Relaxed structures: MgMn4O8

One point defect at a time was put into MgMn4O8: Mn vacancy (site 2 of 2); Mg-on-Mn antisite (site 2 of 2). The perfect cell has 26 atoms. Its lattice was held, and the atoms relaxed.

MgMn4O8 (R-3m), spin-polarized, relaxed in PBEsol (Quantum ESPRESSO):
{"group": "R-3m", "cell": {"a": 5.591, "c": 14.913}, "sites": [["Mg", "3b", 0, 0, 0.5], ["Mn", "3a", 0, 0, 0], ["Mn", "9e", 0, 0.5, 0], ["O", "6c", 0, 0, 0.2675], ["O", "18h", 0.0074, 0.5037, 0.2629]]}

A neutral Mn vacancy (site 2 of 2) in MgMn4O8 (R-3m), 26-atom cell, spin-polarized, relaxed in PBEsol (Quantum ESPRESSO):
{"group": "R-3m", "cell": {"a": 5.591, "c": 29.825}, "sites": [["Mg", "6c", 0, 0, 0.2522], ["Mn", "3b", 0, 0, 0.5], ["Mn", "9d", 0, 0.5, 0.5], ["Mn", "9e", 0, 0.5, 0], ["O", "6c", 0, 0, 0.1341], ["O", "6c", 0, 0, 0.3673], ["O", "18h", 0.0068, 0.5034, 0.8679], ["O", "18h", 0.0303, 0.5152, 0.3677]]}

A neutral Mg-on-Mn antisite (site 2 of 2) in MgMn4O8 (R-3m), 26-atom cell, spin-polarized, relaxed in PBEsol (Quantum ESPRESSO):
{"group": "R-3m", "cell": {"a": 5.591, "c": 29.825}, "sites": [["Mg", "3a", 0, 0, 0], ["Mg", "6c", 0, 0, 0.251], ["Mn", "3b", 0, 0, 0.5], ["Mn", "9d", 0, 0.5, 0.5], ["Mn", "9e", 0, 0.5, 0], ["O", "6c", 0, 0, 0.1338], ["O", "6c", 0, 0, 0.3666], ["O", "18h", 0.007, 0.5035, 0.8683], ["O", "18h", 0.0217, 0.5109, 0.3686]]}
